Sr2In6Ga (P-3m1)

This crystal was derived from Sr2In6Sn (P-3m1) by replacing Sn by Ga.

Method
Structure relaxed by r2SCAN in a DFT program. Relaxed separately: the hybrid HSE06, PBEsol and the machine-learned potential MACE-MPA-0.

Computing times, on virtual CPUs of a shared AMD EPYC server
Method | k-points | One run
r2SCAN | 6×6×5 | 64 s on 1 CPU
PBEsol | 6×6×5 | 33 s on 1 CPU
r2SCAN+SOC | 6×6×5 | 64 s on 2 CPUs
HSE06 | 6×6×5 | 45 s on 8 CPUs
MACE-MPA-0 | n/a | under 1 s on 1 CPU
One run is the wall time to compute the 9-atom cell from scratch, at fixed geometry with those k-points, plus any analysis of its bands, orbitals and charges, which differs between methods.

r2SCAN: This metal's shear constants change too much with the k-mesh or smearing to give. HSE06 tends to make a metal's bands too wide and its moments too large, so a GGA is often nearer to measurement. The density of states is a broadened average over interpolated bands, and can be 20% or more from the value at the Fermi level itself.

Structure
The crystal is trigonal (P-3m1). Its primitive cell in POSCAR format:
Sr2In6Ga
1.0
6.6299 0 0
-3.3149 5.7416 0
0 0 6.4654
Sr In Ga
2 6 1
Direct
0.3333 0.6667 0.1433
0.6667 0.3333 0.8567
0.1747 0.8253 0.6758
0.8253 0.1747 0.3242
0.1747 0.3494 0.6758
0.8253 0.6506 0.3242
0.6506 0.8253 0.6758
0.3494 0.1747 0.3242
0 0 0

Stability
At 0 K, PBEsol finds no imaginary vibration at the zone centre.

Properties
Property | Method and value
Formation energy (eV/atom) | r2SCAN gives −0.402, HSE06 gives −0.347, PBEsol gives −0.344, MACE-MPA-0 gives −0.315
Volume per atom (Å³) | r2SCAN gives 27.35, HSE06 gives 27.64, PBEsol gives 26.49, MACE-MPA-0 gives 28.23
Bulk modulus (GPa) | r2SCAN gives 42, HSE06 gives 39, PBEsol gives 42, MACE-MPA-0 gives 33
Density of states at E_F (states/eV per atom) | r2SCAN gives 0.37, HSE06 gives 0.35, PBEsol gives 0.40
Highest phonon at Γ (cm⁻¹) | PBEsol gives 168, MACE-MPA-0 gives 132

It has no band gap in r2SCAN. It has none in HSE06 either. With 8×8×7 k-points in place of 6×6×5, r2SCAN gives a density of states at E_F of 0.42 states/eV per atom.